Sc3Ir3Co3Al2In (Imm2)

This crystal was derived from HfIrCoAl (F-43m) by replacing Hf by Sc, then replacing 33.3% of the Al by In in an ordered pattern.

We optimised the atoms and lattice with plane-wave r2SCAN, keeping the symmetry. For comparison we relaxed it with the hybrid HSE06, PBEsol and the machine-learned potential PET-OMat-S.

Computing times, on virtual CPUs of a shared AMD EPYC server
Method | k-points | One run
r2SCAN | 7×7×7 | 2.7 min on 1 CPU
PBEsol | 7×7×7 | 94 s on 1 CPU
r2SCAN+rVV10 | 7×7×7 | 1.7 min on 1 CPU
HSE06 | 7×7×7 | 86 s on 12 CPUs
HSE12s | 7×7×7 | 2 min on 12 CPUs
PET-OMat-S | n/a | under 1 s on 1 CPU
One run is the wall time to compute the 12-atom cell from scratch, at fixed geometry with those k-points, plus any analysis of its bands, orbitals and charges, which differs between methods.

The properties listed below are for a state with no moment on Co. HSE06 tends to make a metal's bands too wide and its moments too large, so a GGA is often nearer to measurement. The density of states is a broadened average over interpolated bands, and can be 20% or more from the value at the Fermi level itself.

The crystal is orthorhombic, Imm2 (No. 44), with a = 4.356 Å, b = 13.061 Å, c = 6.173 Å. Its sites are In 2a (0, 0, 0.500); Al 4d (0, 0.3319, 0.500); Co 2b (1/2, 0, 0.237), 4d (0, 0.1706, 0.757); Sc 2a (0, 0, 0.003), 4d (0, 0.3353, 0.998); Ir 2b (0, 1/2, 0.267), 4d (0, 0.1720, 0.242).

At 0 K, r2SCAN finds no imaginary vibration at the zone centre. Its r2SCAN energy of mixing from ScIrCoAl and ScIrCoIn in the F-43m structure is +4 meV/atom.

Property | Method and value
Formation energy (eV/atom) | r2SCAN gives −0.675, HSE06 gives −0.703, PBEsol gives −0.653, PET-OMat-S gives −0.651
Volume per atom (Å³) | r2SCAN gives 14.63, HSE06 gives 14.56, PBEsol gives 14.40, PET-OMat-S gives 14.98
Bulk modulus (GPa) | PBEsol gives 180, PET-OMat-S gives 163
Density of states within 0.4 eV of E_F (states/eV per atom) | r2SCAN gives 0.33, HSE06 gives 0.17, PBEsol gives 0.38
Shear modulus (GPa) | PBEsol gives 92, PET-OMat-S gives 75
Debye temperature from elasticity (K) | PBEsol gives 409, PET-OMat-S gives 375

It has no band gap in r2SCAN. It has none in HSE06 or HSE12s either.